Relaxed structures: In2Ga2Se3Te

Biaxial strain was applied to In2Ga2Se3Te in the (100) plane. Positive strain is tensile. Indices refer to the conventional cell of the ordered crystal (Cm). The atoms and the rest of the lattice relaxed, so that the only stress is the imposed one.

In2Ga2Se3Te (Cm), relaxed in r2SCAN+rVV10 (our DFT code):
{"group": "Cm", "cell": {"a": 16.739, "b": 3.975, "c": 6.898, "beta": 98.11}, "sites": [["Ga", "2a", 0.0107, 0.5, 0.518], ["Ga", "2a", 0.1601, 0.5, 0.5636], ["In", "2a", 0.0042, 0, 0.9878], ["In", "2a", 0.1692, 0, 0.0491], ["Se", "2a", 0.2264, 0, 0.4294], ["Se", "2a", 0.2427, 0.5, 0.8936], ["Se", "2a", 0.4301, 0, 0.7898], ["Te", "2a", 0.4296, 0.5, 0.3265]]}

In2Ga2Se3Te (Cm), relaxed in HSE06+D3(BJ) (our DFT code):
{"group": "Cm", "cell": {"a": 16.293, "b": 3.936, "c": 6.834, "beta": 98.23}, "sites": [["Ga", "2a", 0.0091, 0.5, 0.5173], ["Ga", "2a", 0.1622, 0.5, 0.5638], ["In", "2a", 0.0023, 0, 0.9877], ["In", "2a", 0.1708, 0, 0.0498], ["Se", "2a", 0.2302, 0, 0.4297], ["Se", "2a", 0.2463, 0.5, 0.8954], ["Se", "2a", 0.4264, 0, 0.7889], ["Te", "2a", 0.4257, 0.5, 0.3252]]}

In2Ga2Se3Te (Cm), relaxed in LDA (SIESTA):
{"group": "Cm", "cell": {"a": 16.226, "b": 3.963, "c": 6.867, "beta": 98.19}, "sites": [["Ga", "2a", 0.3384, 0, 0.4376], ["Ga", "2a", 0.491, 0, 0.4834], ["In", "2a", 0.3291, 0.5, 0.9502], ["In", "2a", 0.4975, 0.5, 0.0113], ["Se", "2a", 0.0748, 0.5, 0.2103], ["Se", "2a", 0.2526, 0, 0.1052], ["Se", "2a", 0.268, 0.5, 0.5699], ["Te", "2a", 0.0756, 0, 0.6745]]}

In2Ga2Se3Te (Cm), -1% biaxial strain in the (100) plane, relaxed in r2SCAN+D3(BJ) (our DFT code):
{"group": "Cm", "cell": {"a": 16.877, "b": 3.937, "c": 6.833, "beta": 97.98}, "sites": [["Ga", "2a", 0.3406, 0, 0.4363], ["Ga", "2a", 0.4887, 0, 0.4818], ["In", "2a", 0.3316, 0.5, 0.9515], ["In", "2a", 0.4949, 0.5, 0.0119], ["Se", "2a", 0.0696, 0.5, 0.21], ["Se", "2a", 0.2576, 0, 0.1066], ["Se", "2a", 0.274, 0.5, 0.5706], ["Te", "2a", 0.07, 0, 0.6736]]}

In2Ga2Se3Te (Cm), -1% biaxial strain in the (100) plane, relaxed in rVV10 (our DFT code):
{"group": "Cm", "cell": {"a": 16.761, "b": 4.034, "c": 6.995, "beta": 98.14}, "sites": [["Ga", "2a", 0.3385, 0, 0.4375], ["Ga", "2a", 0.4908, 0, 0.484], ["In", "2a", 0.3294, 0.5, 0.9498], ["In", "2a", 0.4971, 0.5, 0.0108], ["Se", "2a", 0.0728, 0.5, 0.2105], ["Se", "2a", 0.2542, 0, 0.1055], ["Se", "2a", 0.2694, 0.5, 0.5698], ["Te", "2a", 0.0746, 0, 0.6744]]}

In2Ga2Se3Te (Cm), -1% biaxial strain in the (100) plane, relaxed in r2SCAN+rVV10 (our DFT code):
{"group": "Cm", "cell": {"a": 16.853, "b": 3.935, "c": 6.829, "beta": 97.99}, "sites": [["Ga", "2a", 0.3405, 0, 0.4363], ["Ga", "2a", 0.4889, 0, 0.4818], ["In", "2a", 0.3314, 0.5, 0.9515], ["In", "2a", 0.495, 0.5, 0.012], ["Se", "2a", 0.0701, 0.5, 0.21], ["Se", "2a", 0.2571, 0, 0.1064], ["Se", "2a", 0.2735, 0.5, 0.5705], ["Te", "2a", 0.0704, 0, 0.6738]]}

In2Ga2Se3Te (Cm), -1% biaxial strain in the (100) plane, relaxed in HSE06+D3(BJ) (our DFT code):
{"group": "Cm", "cell": {"a": 16.392, "b": 3.896, "c": 6.766, "beta": 98.11}, "sites": [["Ga", "2a", 0.3384, 0, 0.4361], ["Ga", "2a", 0.4905, 0, 0.4825], ["In", "2a", 0.3298, 0.5, 0.9508], ["In", "2a", 0.4969, 0.5, 0.0121], ["Se", "2a", 0.0739, 0.5, 0.2109], ["Se", "2a", 0.2534, 0, 0.1047], ["Se", "2a", 0.2696, 0.5, 0.5701], ["Te", "2a", 0.0745, 0, 0.6751]]}

In2Ga2Se3Te (Cm), -1% biaxial strain in the (100) plane, relaxed in LDA (SIESTA):
{"group": "Cm", "cell": {"a": 16.36, "b": 3.924, "c": 6.798, "beta": 98.07}, "sites": [["Ga", "2a", 0.3391, 0, 0.4372], ["Ga", "2a", 0.4905, 0, 0.483], ["In", "2a", 0.3299, 0.5, 0.9509], ["In", "2a", 0.4965, 0.5, 0.0113], ["Se", "2a", 0.0749, 0.5, 0.2101], ["Se", "2a", 0.2525, 0, 0.1051], ["Se", "2a", 0.2682, 0.5, 0.5698], ["Te", "2a", 0.0754, 0, 0.6749]]}

In2Ga2Se3Te (Cm), +1% biaxial strain in the (100) plane, relaxed in r2SCAN+D3(BJ) (our DFT code):
{"group": "Cm", "cell": {"a": 16.656, "b": 4.017, "c": 6.971, "beta": 98.23}, "sites": [["Ga", "2a", 0.3394, 0, 0.4366], ["Ga", "2a", 0.4896, 0, 0.4822], ["In", "2a", 0.3303, 0.5, 0.9504], ["In", "2a", 0.4965, 0.5, 0.0123], ["Se", "2a", 0.0692, 0.5, 0.2103], ["Se", "2a", 0.258, 0, 0.1066], ["Se", "2a", 0.2741, 0.5, 0.5709], ["Te", "2a", 0.0697, 0, 0.6729]]}

In2Ga2Se3Te (Cm), +1% biaxial strain in the (100) plane, relaxed in rVV10 (our DFT code):
{"group": "Cm", "cell": {"a": 16.506, "b": 4.116, "c": 7.136, "beta": 98.39}, "sites": [["Ga", "2a", 0.337, 0, 0.4377], ["Ga", "2a", 0.4918, 0, 0.4843], ["In", "2a", 0.328, 0.5, 0.9487], ["In", "2a", 0.499, 0.5, 0.0114], ["Se", "2a", 0.0729, 0.5, 0.2107], ["Se", "2a", 0.2543, 0, 0.1054], ["Se", "2a", 0.2692, 0.5, 0.5702], ["Te", "2a", 0.0747, 0, 0.6738]]}

In2Ga2Se3Te (Cm), +1% biaxial strain in the (100) plane, relaxed in r2SCAN+rVV10 (our DFT code):
{"group": "Cm", "cell": {"a": 16.622, "b": 4.015, "c": 6.967, "beta": 98.23}, "sites": [["Ga", "2a", 0.0102, 0.5, 0.5178], ["Ga", "2a", 0.1607, 0.5, 0.5635], ["In", "2a", 0.0033, 0, 0.9876], ["In", "2a", 0.1699, 0, 0.0496], ["Se", "2a", 0.2264, 0, 0.4292], ["Se", "2a", 0.2426, 0.5, 0.8936], ["Se", "2a", 0.4302, 0, 0.7896], ["Te", "2a", 0.4297, 0.5, 0.3269]]}

In2Ga2Se3Te (Cm), +1% biaxial strain in the (100) plane, relaxed in HSE06+D3(BJ) (our DFT code):
{"group": "Cm", "cell": {"a": 16.186, "b": 3.975, "c": 6.902, "beta": 98.38}, "sites": [["Ga", "2a", 0.3372, 0, 0.4363], ["Ga", "2a", 0.4913, 0, 0.4829], ["In", "2a", 0.3286, 0.5, 0.9497], ["In", "2a", 0.4985, 0.5, 0.0126], ["Se", "2a", 0.0734, 0.5, 0.2112], ["Se", "2a", 0.254, 0, 0.1045], ["Se", "2a", 0.2699, 0.5, 0.5704], ["Te", "2a", 0.0741, 0, 0.6746]]}

In2Ga2Se3Te (Cm), +1% biaxial strain in the (100) plane, relaxed in LDA (SIESTA):
{"group": "Cm", "cell": {"a": 16.09, "b": 4.003, "c": 6.936, "beta": 98.3}, "sites": [["Ga", "2a", 0.0084, 0.5, 0.5163], ["Ga", "2a", 0.1624, 0.5, 0.562], ["In", "2a", 0.0016, 0, 0.9888], ["In", "2a", 0.1717, 0, 0.0504], ["Se", "2a", 0.2323, 0, 0.4298], ["Se", "2a", 0.2473, 0.5, 0.8947], ["Se", "2a", 0.4252, 0, 0.7898], ["Te", "2a", 0.4242, 0.5, 0.326]]}

In2Ga2Se3Te (Cm), +2% biaxial strain in the (100) plane, relaxed in r2SCAN+D3(BJ) (our DFT code):
{"group": "Cm", "cell": {"a": 16.541, "b": 4.056, "c": 7.04, "beta": 98.36}, "sites": [["Ga", "2a", 0.01, 0.5, 0.5175], ["Ga", "2a", 0.1612, 0.5, 0.5633], ["In", "2a", 0.0027, 0, 0.9875], ["In", "2a", 0.1704, 0, 0.0501], ["Se", "2a", 0.2258, 0, 0.429], ["Se", "2a", 0.2418, 0.5, 0.8934], ["Se", "2a", 0.431, 0, 0.7895], ["Te", "2a", 0.4303, 0.5, 0.3274]]}

In2Ga2Se3Te (Cm), +2% biaxial strain in the (100) plane, relaxed in rVV10 (our DFT code):
{"group": "Cm", "cell": {"a": 16.382, "b": 4.156, "c": 7.207, "beta": 98.52}, "sites": [["Ga", "2a", 0.3362, 0, 0.4378], ["Ga", "2a", 0.4923, 0, 0.4845], ["In", "2a", 0.3273, 0.5, 0.9482], ["In", "2a", 0.5, 0.5, 0.0117], ["Se", "2a", 0.0728, 0.5, 0.2109], ["Se", "2a", 0.2544, 0, 0.1052], ["Se", "2a", 0.2691, 0.5, 0.5704], ["Te", "2a", 0.0747, 0, 0.6735]]}

In2Ga2Se3Te (Cm), +2% biaxial strain in the (100) plane, relaxed in r2SCAN+rVV10 (our DFT code):
{"group": "Cm", "cell": {"a": 16.5, "b": 4.055, "c": 7.036, "beta": 98.37}, "sites": [["Ga", "2a", 0.3386, 0, 0.4366], ["Ga", "2a", 0.4903, 0, 0.4825], ["In", "2a", 0.3294, 0.5, 0.9499], ["In", "2a", 0.4975, 0.5, 0.0126], ["Se", "2a", 0.0697, 0.5, 0.2105], ["Se", "2a", 0.2576, 0, 0.1064], ["Se", "2a", 0.2736, 0.5, 0.5709], ["Te", "2a", 0.0703, 0, 0.6728]]}

In2Ga2Se3Te (Cm), +2% biaxial strain in the (100) plane, relaxed in HSE06+D3(BJ) (our DFT code):
{"group": "Cm", "cell": {"a": 16.083, "b": 4.014, "c": 6.971, "beta": 98.49}, "sites": [["Ga", "2a", 0.3366, 0, 0.4365], ["Ga", "2a", 0.4917, 0, 0.4832], ["In", "2a", 0.3279, 0.5, 0.9492], ["In", "2a", 0.4993, 0.5, 0.0128], ["Se", "2a", 0.0731, 0.5, 0.2112], ["Se", "2a", 0.2542, 0, 0.1045], ["Se", "2a", 0.27, 0.5, 0.5706], ["Te", "2a", 0.074, 0, 0.6743]]}

In2Ga2Se3Te (Cm), +2% biaxial strain in the (100) plane, relaxed in LDA (SIESTA):
{"group": "Cm", "cell": {"a": 15.953, "b": 4.043, "c": 7.004, "beta": 98.44}, "sites": [["Ga", "2a", 0.3368, 0, 0.4383], ["Ga", "2a", 0.4922, 0, 0.4842], ["In", "2a", 0.3275, 0.5, 0.9488], ["In", "2a", 0.4994, 0.5, 0.0114], ["Se", "2a", 0.0748, 0.5, 0.2104], ["Se", "2a", 0.2528, 0, 0.1052], ["Se", "2a", 0.2675, 0.5, 0.5702], ["Te", "2a", 0.076, 0, 0.6737]]}

In2Ga2Se3Te (Cm), +2% biaxial strain in the (100) plane, other dimensions held, relaxed in r2SCAN+D3(BJ) (our DFT code):
{"group": "Cm", "cell": {"a": 16.773, "b": 4.056, "c": 7.041, "beta": 98.3}, "sites": [["Ga", "2a", 0.0108, 0.5, 0.5177], ["Ga", "2a", 0.1603, 0.5, 0.5633], ["In", "2a", 0.0037, 0, 0.9876], ["In", "2a", 0.1693, 0, 0.0498], ["Se", "2a", 0.2242, 0, 0.4288], ["Se", "2a", 0.24, 0.5, 0.8931], ["Se", "2a", 0.4327, 0, 0.7899], ["Te", "2a", 0.4321, 0.5, 0.3276]]}

In2Ga2Se3Te (Cm), +2% biaxial strain in the (100) plane, other dimensions held, relaxed in rVV10 (our DFT code):
{"group": "Cm", "cell": {"a": 16.637, "b": 4.156, "c": 7.207, "beta": 98.42}, "sites": [["Ga", "2a", 0.3373, 0, 0.4379], ["Ga", "2a", 0.4915, 0, 0.4843], ["In", "2a", 0.3284, 0.5, 0.9486], ["In", "2a", 0.4988, 0.5, 0.0115], ["Se", "2a", 0.0711, 0.5, 0.2104], ["Se", "2a", 0.2562, 0, 0.1057], ["Se", "2a", 0.2707, 0.5, 0.5707], ["Te", "2a", 0.0729, 0, 0.6732]]}

In2Ga2Se3Te (Cm), +2% biaxial strain in the (100) plane, other dimensions held, relaxed in r2SCAN+rVV10 (our DFT code):
{"group": "Cm", "cell": {"a": 16.746, "b": 4.055, "c": 7.036, "beta": 98.26}, "sites": [["Ga", "2a", 0.3396, 0, 0.4367], ["Ga", "2a", 0.4893, 0, 0.4822], ["In", "2a", 0.3305, 0.5, 0.9504], ["In", "2a", 0.4964, 0.5, 0.0124], ["Se", "2a", 0.0679, 0.5, 0.21], ["Se", "2a", 0.2594, 0, 0.1069], ["Se", "2a", 0.2753, 0.5, 0.5714], ["Te", "2a", 0.0684, 0, 0.6724]]}

In2Ga2Se3Te (Cm), +2% biaxial strain in the (100) plane, other dimensions held, relaxed in HSE06+D3(BJ) (our DFT code):
{"group": "Cm", "cell": {"a": 16.3, "b": 4.014, "c": 6.971, "beta": 98.4}, "sites": [["Ga", "2a", 0.3375, 0, 0.4365], ["Ga", "2a", 0.4909, 0, 0.4829], ["In", "2a", 0.3289, 0.5, 0.9496], ["In", "2a", 0.4983, 0.5, 0.0126], ["Se", "2a", 0.0716, 0.5, 0.2108], ["Se", "2a", 0.2558, 0, 0.105], ["Se", "2a", 0.2715, 0.5, 0.571], ["Te", "2a", 0.0723, 0, 0.6739]]}

In2Ga2Se3Te (Cm), +2% biaxial strain in the (100) plane, other dimensions held, relaxed in LDA (SIESTA):
{"group": "Cm", "cell": {"a": 16.24, "b": 4.043, "c": 7.004, "beta": 98.34}, "sites": [["Ga", "2a", 0.3379, 0, 0.4382], ["Ga", "2a", 0.4911, 0, 0.4838], ["In", "2a", 0.3289, 0.5, 0.9493], ["In", "2a", 0.4982, 0.5, 0.0114], ["Se", "2a", 0.0728, 0.5, 0.21], ["Se", "2a", 0.2548, 0, 0.1056], ["Se", "2a", 0.2696, 0.5, 0.5705], ["Te", "2a", 0.0737, 0, 0.6734]]}
